Magnetic moments of TbCrPb (Pnma)

The starting structure is that of PrPdSn (Pnma), with Pr replaced by Tb, Pd replaced by Cr, and Sn replaced by Pb.

VASP relaxed the atoms and the lattice in PBE, with PBE PAW potentials (Cr_pv, Tb_3, Pb_d), a 520 eV cutoff, Gaussian smearing of 0.1 eV and 4×6×3 k-points along the computed cell's own vectors. The spins are collinear and spin–orbit coupling is left out, so no moment has an orbital part. An atom's moment is the part within a sphere round it, so the atoms' moments needn't add up to the cell's. In a test, such moments on V to Ni lay typically 0.2 to 0.4 μB from measured ordered moments. In a test, a search of spin orders like the one below ended with antiparallel spins for three in four known antiferromagnets, and with parallel ones for seven in eight ferromagnets.

Computing times, on virtual CPUs of a shared Intel Xeon server
Method | k-points | Work | Runs | Total CPU time
PBE (VASP) | 4×6×3 | 1 cell of 12 atoms, relaxed | 25 | 18 h
A total includes any relaxation, mostly from another method's geometry, and further runs for band edges, spin states, other properties or references, whose cells and meshes can differ.

The 4f electrons of Tb are frozen in the core, as in Tb³⁺, so no computed moment includes theirs. By Hund's rules the free ion has 9 μB, from spin and orbit together, and a crystal's field can lower that. The PBE formation energy is against the pure elements, each relaxed by the same method, and has no fitted corrections. In a test on known compounds, such values lay typically 0.05 eV per atom from measured enthalpies, and over 0.18 in one case of ten. It doesn't show whether the crystal is stable against other compounds.

Property | Method and value
Net spin moment of the 12-atom cell, without the 4f electrons of Tb | PBE gives 0.00 μB
Formation energy | PBE gives −0.051 eV/atom
Volume | PBE gives 24.70 Å³ per atom

In PBE the state given has antiparallel spins that cancel, and no gap or one of under 0.1 eV. Its spins started with sizes of 3 μB on Cr. The crystal was first relaxed from a start with parallel spins, and two other patterns of signs were then tried at that geometry. The lower lay 49 meV per atom of Cr below the first state, so it was relaxed in its turn and is the one given. The first had parallel spins, with a net moment of 16.53 μB for this cell. An order that wasn't tried may lie lower. The relaxation kept the symmetry of the atoms and their starting spins. Any distortions of under 0.02 Å were then averaged out.

The crystal is orthorhombic (Pnma). Its 12-atom cell in extended XYZ format, in Å:
12
Lattice="7.6154 0 0 0 4.516 0 0 0 8.6169" pbc="T T T"
Cr 6.757 3.387 8.237
Cr 4.666 1.129 3.928
Cr 2.949 3.387 4.688
Cr 0.859 1.129 0.38
Tb 0.242 1.129 5.938
Tb 7.373 3.387 2.679
Tb 4.05 1.129 6.988
Tb 3.566 3.387 1.629
Pb 1.885 1.129 3.205
Pb 1.923 3.387 7.513
Pb 5.692 1.129 1.103
Pb 5.731 3.387 5.412

Spin moments in μB, without the 4f electrons of Tb, in the same order of atoms:
PBE: 3.54 3.54 −3.54 −3.54 −0.01 0.01 0.01 −0.01 0.03 0.03 −0.03 −0.03